Relaxed structures: Ga7P3As3Sb

In Ga7P3As3Sb, every Ga atom was replaced by Al or In. Each began in the structure of Ga7P3As3Sb, and the atoms and the lattice relaxed within its symmetry.

Ga7P3As3Sb (R3m), relaxed in PBEsol:
{"group": "R3m", "cell": {"a": 3.98, "c": 68.355}, "sites": [["As", "3a", 0, 0, 0.033], ["As", "3a", 0, 0, 0.7476], ["As", "3a", 0, 0, 0.8948], ["Ga", "3a", 0, 0, 0.1474], ["Ga", "3a", 0, 0, 0.2853], ["Ga", "3a", 0, 0, 0.4263], ["Ga", "3a", 0, 0, 0.5736], ["Ga", "3a", 0, 0, 0.7117], ["Ga", "3a", 0, 0, 0.859], ["Ga", "3a", 0, 0, 0.9971], ["P", "3a", 0, 0, 0.1816], ["P", "3a", 0, 0, 0.3199], ["P", "3a", 0, 0, 0.608], ["Sb", "3a", 0, 0, 0.4648]]}

Al7P3As3Sb (R3m), relaxed in PBEsol:
{"group": "R3m", "cell": {"a": 3.995, "c": 68.668}, "sites": [["Al", "3a", 0, 0, 0.1474], ["Al", "3a", 0, 0, 0.2854], ["Al", "3a", 0, 0, 0.4262], ["Al", "3a", 0, 0, 0.5735], ["Al", "3a", 0, 0, 0.7117], ["Al", "3a", 0, 0, 0.859], ["Al", "3a", 0, 0, 0.9972], ["As", "3a", 0, 0, 0.033], ["As", "3a", 0, 0, 0.7475], ["As", "3a", 0, 0, 0.8948], ["P", "3a", 0, 0, 0.1818], ["P", "3a", 0, 0, 0.3199], ["P", "3a", 0, 0, 0.6081], ["Sb", "3a", 0, 0, 0.4646]]}

In7P3As3Sb (R3m), relaxed in PBEsol:
{"group": "R3m", "cell": {"a": 4.282, "c": 73.629}, "sites": [["As", "3a", 0, 0, 0.1054], ["As", "3a", 0, 0, 0.2524], ["As", "3a", 0, 0, 0.9669], ["In", "3a", 0, 0, 0.0027], ["In", "3a", 0, 0, 0.1411], ["In", "3a", 0, 0, 0.2882], ["In", "3a", 0, 0, 0.4266], ["In", "3a", 0, 0, 0.5736], ["In", "3a", 0, 0, 0.7147], ["In", "3a", 0, 0, 0.8528], ["P", "3a", 0, 0, 0.3919], ["P", "3a", 0, 0, 0.68], ["P", "3a", 0, 0, 0.8184], ["Sb", "3a", 0, 0, 0.5354]]}

Al7P3As3Sb (R3m), held on the lattice of Ga7P3As3Sb, relaxed in r2SCAN:
{"group": "R3m", "cell": {"a": 3.988, "c": 68.487}, "sites": [["Al", "3a", 0, 0, 0.1473], ["Al", "3a", 0, 0, 0.2854], ["Al", "3a", 0, 0, 0.4261], ["Al", "3a", 0, 0, 0.5735], ["Al", "3a", 0, 0, 0.7117], ["Al", "3a", 0, 0, 0.859], ["Al", "3a", 0, 0, 0.9973], ["As", "3a", 0, 0, 0.033], ["As", "3a", 0, 0, 0.7475], ["As", "3a", 0, 0, 0.8948], ["P", "3a", 0, 0, 0.1818], ["P", "3a", 0, 0, 0.32], ["P", "3a", 0, 0, 0.608], ["Sb", "3a", 0, 0, 0.4646]]}

Al7P3As3Sb (R3m), held on the lattice of Ga7P3As3Sb, relaxed in PBEsol:
{"group": "R3m", "cell": {"a": 3.98, "c": 68.355}, "sites": [["Al", "3a", 0, 0, 0.1474], ["Al", "3a", 0, 0, 0.2854], ["Al", "3a", 0, 0, 0.4261], ["Al", "3a", 0, 0, 0.5736], ["Al", "3a", 0, 0, 0.7117], ["Al", "3a", 0, 0, 0.859], ["Al", "3a", 0, 0, 0.9972], ["As", "3a", 0, 0, 0.033], ["As", "3a", 0, 0, 0.7474], ["As", "3a", 0, 0, 0.8948], ["P", "3a", 0, 0, 0.1819], ["P", "3a", 0, 0, 0.3199], ["P", "3a", 0, 0, 0.6081], ["Sb", "3a", 0, 0, 0.4646]]}
